Relaxed structures: CdHgS2

In CdHgS2, one Cd atom in 8 was replaced by Zn, Ga or Au. All runs used one cell of 32 atoms, in which the atoms and the lattice relaxed.

Zn substituting for Cd in CdHgS2 (P-4m2), 1 in 8, relaxed in r2SCAN (VASP):
{"group": "I-42m", "cell": {"a": 11.768, "c": 11.72}, "sites": [["Cd", "2a", 0, 0, 0], ["Cd", "4c", 0, 0.5, 0], ["Cd", "8i", 0.2472, 0.2472, 0.5], ["Hg", "16j", 0.0008, 0.2468, 0.747], ["S", "8i", 0.1164, 0.1164, 0.6144], ["S", "8i", 0.1264, 0.1264, 0.1225], ["S", "16j", 0.1242, 0.3738, 0.8753], ["Zn", "2b", 0, 0, 0.5]]}

Zn substituting for Cd in CdHgS2 (P-4m2), 1 in 8, relaxed in LDA (Quantum ESPRESSO):
{"group": "I-42m", "cell": {"a": 11.527, "c": 11.485}, "sites": [["Cd", "2a", 0, 0, 0], ["Cd", "4c", 0, 0.5, 0], ["Cd", "8i", 0.2473, 0.2473, 0.5002], ["Hg", "16j", 0.0009, 0.2469, 0.747], ["S", "8i", 0.1167, 0.1167, 0.6146], ["S", "8i", 0.1262, 0.1262, 0.1227], ["S", "16j", 0.1242, 0.3738, 0.8753], ["Zn", "2b", 0, 0, 0.5]]}

Ga substituting for Cd in CdHgS2 (P-4m2), 1 in 8, relaxed in r2SCAN (VASP):
{"group": "I-42m", "cell": {"a": 11.811, "c": 11.787}, "sites": [["Cd", "2a", 0, 0, 0], ["Cd", "4c", 0, 0.5, 0], ["Cd", "8i", 0.2459, 0.2459, 0.4989], ["Ga", "2b", 0, 0, 0.5], ["Hg", "16j", 0.0027, 0.2494, 0.2491], ["S", "8i", 0.1134, 0.1134, 0.6139], ["S", "8i", 0.1271, 0.1271, 0.1204], ["S", "16j", 0.1247, 0.3742, 0.8759]]}

Ga substituting for Cd in CdHgS2 (P-4m2), 1 in 8, relaxed in LDA (Quantum ESPRESSO):
{"group": "I-42m", "cell": {"a": 11.565, "c": 11.542}, "sites": [["Cd", "2a", 0, 0, 0], ["Cd", "4c", 0, 0.5, 0], ["Cd", "8i", 0.2468, 0.2468, 0.4989], ["Ga", "2b", 0, 0, 0.5], ["Hg", "16j", 0.002, 0.249, 0.25], ["S", "8i", 0.115, 0.115, 0.6152], ["S", "8i", 0.1268, 0.1268, 0.121], ["S", "16j", 0.1245, 0.3741, 0.8758]]}

Au substituting for Cd in CdHgS2 (P-4m2), 1 in 8, relaxed in r2SCAN (VASP):
{"group": "I-42m", "cell": {"a": 11.801, "c": 11.75}, "sites": [["Au", "2b", 0, 0, 0.5], ["Cd", "2a", 0, 0, 0], ["Cd", "4c", 0, 0.5, 0], ["Cd", "8i", 0.2491, 0.2491, 0.5008], ["Hg", "16j", 0.0031, 0.2479, 0.7484], ["S", "8i", 0.1216, 0.1216, 0.6194], ["S", "8i", 0.1253, 0.1253, 0.1241], ["S", "16j", 0.1247, 0.3743, 0.3762]]}

Au substituting for Cd in CdHgS2 (P-4m2), 1 in 8, relaxed in LDA (Quantum ESPRESSO):
{"group": "I-42m", "cell": {"a": 11.551, "c": 11.527}, "sites": [["Au", "2b", 0, 0, 0.5], ["Cd", "2a", 0, 0, 0], ["Cd", "4c", 0, 0.5, 0], ["Cd", "8i", 0.2487, 0.2487, 0.5014], ["Hg", "16j", 0.0032, 0.2482, 0.749], ["S", "8i", 0.1212, 0.1212, 0.6197], ["S", "8i", 0.1253, 0.1253, 0.1241], ["S", "16j", 0.1245, 0.3739, 0.3763]]}
